Y2Zn6Ga (P-3m1)

Y2Zn6Ga was derived from Y2Zn6In (P-3m1) by replacing In by Ga.

The geometry is from r2SCAN (our DFT code, 500 eV cutoff) under symmetry constraints. Single-point runs followed with the hybrid HSE06 (our DFT code). Values from PBEsol (our DFT code) and the machine-learned potential PET-MAD-S 1.6 follow a separate relaxation.

Computing times, on virtual CPUs of a shared Intel Xeon server
Method | k-points | One run
r2SCAN (our DFT code) | 7×7×6 | 1.7 min on 1 CPU
r2SCAN (GPAW) | 7×7×6 | not given
PBEsol (our DFT code) | 7×7×6 | 80 s on 1 CPU
r2SCAN+SOC (our DFT code) | 7×7×6 | 1.8 min on 2 CPUs
HSE06 (our DFT code) | 7×7×6 | 86 s on 8 CPUs
HISS (our DFT code) | 7×7×6 | 99 s on 8 CPUs
PET-MAD-S 1.6 | n/a | under 1 s on 1 CPU
One run is the wall time to compute the 9-atom cell from scratch, at fixed geometry with those k-points, plus any analysis of its bands, orbitals and charges, which differs between methods.

HSE06 tends to make a metal's bands too wide and its moments too large, so a GGA is often nearer to measurement. The density of states is a broadened average over interpolated bands, and can be 20% or more from the value at the Fermi level itself.

The crystal is trigonal (P-3m1). Its primitive cell in POSCAR format:
Y2Zn6Ga
1.0
5.6209 0 0
-2.8105 4.8678 0
0 0 5.8267
Zn Y Ga
6 2 1
Direct
0.1778 0.8222 0.6593
0.8222 0.1778 0.3407
0.1778 0.3556 0.6593
0.8222 0.6444 0.3407
0.6444 0.8222 0.6593
0.3556 0.1778 0.3407
0.3333 0.6667 0.142
0.6667 0.3333 0.858
0 0 0

Property | Method and value
Formation energy (eV/atom) | r2SCAN gives −0.370, PBEsol gives −0.351, PET-MAD-S 1.6 gives −0.401
Volume per atom (Å³) | r2SCAN gives 17.71, PBEsol gives 17.29, PET-MAD-S 1.6 gives 17.74
Bulk modulus (GPa) | PET-MAD-S 1.6 gives 73
Density of states at E_F (states/eV per atom) | r2SCAN gives 0.53, HSE06 gives 0.47, PBEsol gives 0.57
Highest phonon at Γ (cm⁻¹) | PBEsol gives 211, PET-MAD-S 1.6 gives 203

It has no band gap in r2SCAN, and the states at the Fermi level are mainly Y d and Zn p. It has none in HSE06 or HISS either.

At 0 K, PET-MAD-S 1.6 finds no imaginary vibration in a supercell of 72 atoms.